Mn2NiSn (Ama2)

The starting structure is that of Mn3Sn (P6_3/mmc), with 1/3 of the Mn replaced by Ni in one ordered arrangement.

Structure relaxed by PBE in our DFT code. Also run on that structure: LAK (VASP). Relaxed separately: the machine-learned potential PET-OMat-S.

Computing times, on virtual CPUs of a shared Intel Xeon (Granite Rapids) server
Method | k-points | One run
PBE (our DFT code) | 9×8×8 | 1.7 min on 8 CPUs
LAK (VASP) | 9×8×8 | not given
PET-OMat-S | n/a | under 1 s on 1 CPU
One run is the wall time to compute the 8-atom cell from scratch, at fixed geometry with those k-points, plus any analysis of its bands, orbitals and charges, which differs between methods.

The density of states is a broadened average over interpolated bands, and can be 20% or more from the value at the Fermi level itself. The formation energy's elemental references include antiferromagnetic fcc Mn. Bulk Mn2NiSn was computed with parallel spins. At its relaxed geometry under PBE, the lower of two antiparallel starts ends within 15 meV per magnetic atom, so the true order is left open.

{"space_group": "Ama2 (No. 40)", "abc_angstrom": [4.267, 9.382, 5.571], "angles": [90, 90, 90], "sites": [["Mn", "4b", 0.75, 0.1399, 0.0007], ["Mn", "4b", 0.25, 0.0745, 0.2433], ["Ni", "4b", 0.25, 0.0858, 0.7521], ["Sn", "4b", 0.25, 0.3308, 0.0039]]}

Property | PBE | PET-OMat-S | LAK
Formation energy (eV/atom) | 0.030 | 0.000 | n/a
Spin moment per atom (μB) | 1.19 | n/a | 1.85
Volume per atom (Å³) | 13.94 | 14.10 | n/a
Bulk modulus (GPa) | n/a | 67 | n/a
Density of states at E_F (states/eV per atom) | 0.80 | n/a | 0.75

It has no band gap in PBE, and the states at the Fermi level are mainly Mn d and Ni d.

At 0 K, PET-OMat-S finds no imaginary vibration in a supercell of 64 atoms. In PBE it is unstable against its elements.